Computed properties of HfZrCN (P-6m2)

HfZrCN was built from HfTiN2 (P-6m2; itself made from HfC by substitution) by replacing Ti by Zr, then making a 2 + 2 superlattice of N and C (0001) planes.

How was it computed?
We optimised the atoms and lattice with plane-wave PBE in Quantum ESPRESSO, keeping the symmetry. For comparison we relaxed it with the machine-learned potential MACE-MPA-0.

Computing times, on virtual CPUs of a shared server
Method | k-points | One run
PBE (Quantum ESPRESSO) | 14×14×4 | 1.7 min on 4 CPUs
r2SCAN (VASP) | 14×14×4 | not given
MACE-MPA-0 | n/a | under 1 s on 1 CPU
One run is the wall time to compute the 8-atom cell from scratch, at fixed geometry with those k-points, plus any analysis of its bands, orbitals and charges, which differs between methods.

The formation energy's elemental references include diamond-cubic C. The density of states is a broadened average over interpolated bands, and can be 20% or more from the value at the Fermi level itself.

Where are the atoms?
Hexagonal, P-6m2 (No. 187), with a = 3.223 Å, c = 11.040 Å
C 2g (0, 0, 0.3712)
N 2g (0, 0, 0.1224)
Zr 1e (2/3, 1/3, 0), 1f (2/3, 1/3, 1/2)
Hf 2h (1/3, 2/3, 0.2539)

What is known of its stability?
At 0 K, MACE-MPA-0 finds no imaginary vibration in a supercell of 32 atoms.

What does the calculation predict?
Property | Method and value
Formation energy (eV/atom) | PBE gives −1.224, MACE-MPA-0 gives −1.267
Volume per atom (Å³) | PBE gives 12.41, MACE-MPA-0 gives 12.53
Bulk modulus (GPa) | MACE-MPA-0 gives 237
Density of states within 0.4 eV of E_F (states/eV per atom) | PBE gives 0.26

It has no band gap in PBE, and the states at the Fermi level are mainly Zr d and Hf d.